Relaxed structures: SrAg2O2

In SrAg2O2, every Sr atom was replaced by Ca, Ba or Pb. Each began in the structure of SrAg2O2, and the atoms and the lattice relaxed within its symmetry.

SrAg2O2 (I41/amd), unstable to distortion according to a learned potential, relaxed in r2SCAN:
{"group": "I4_1/amd", "origin": 2, "cell": {"a": 5.613, "c": 10.589}, "sites": [["Ag", "8d", 0, 0, 0.5], ["O", "8e", 0, 0.25, 0.1036], ["Sr", "4a", 0, 0.25, 0.875]]}

SrAg2O2 (I41/amd), unstable to distortion according to a learned potential, relaxed in PBEsol:
{"group": "I4_1/amd", "origin": 2, "cell": {"a": 5.589, "c": 10.455}, "sites": [["Ag", "8d", 0, 0, 0.5], ["O", "8e", 0, 0.25, 0.1041], ["Sr", "4a", 0, 0.25, 0.875]]}

CaAg2O2 (I41/amd), unstable to distortion according to a learned potential, relaxed in PBEsol:
{"group": "I4_1/amd", "origin": 2, "cell": {"a": 5.471, "c": 10.083}, "sites": [["Ag", "8d", 0, 0, 0.5], ["Ca", "4a", 0, 0.25, 0.875], ["O", "8e", 0, 0.25, 0.0951]]}

PbAg2O2 (I41/amd), unstable to distortion according to a learned potential, relaxed in PBEsol:
{"group": "I4_1/amd", "origin": 2, "cell": {"a": 5.581, "c": 10.595}, "sites": [["Ag", "8d", 0, 0, 0.5], ["O", "8e", 0, 0.25, 0.1058], ["Pb", "4a", 0, 0.25, 0.875]]}

BaAg2O2 (I41/amd), held on the lattice of SrAg2O2, relaxed in r2SCAN:
{"group": "I4_1/amd", "origin": 2, "cell": {"a": 5.613, "c": 10.589}, "sites": [["Ag", "8d", 0, 0, 0.5], ["Ba", "4a", 0, 0.25, 0.875], ["O", "8e", 0, 0.25, 0.1091]]}

BaAg2O2 (I41/amd), held on the lattice of SrAg2O2, relaxed in PBEsol:
{"group": "I4_1/amd", "origin": 2, "cell": {"a": 5.589, "c": 10.455}, "sites": [["Ag", "8d", 0, 0, 0.5], ["Ba", "4a", 0, 0.25, 0.875], ["O", "8e", 0, 0.25, 0.1092]]}
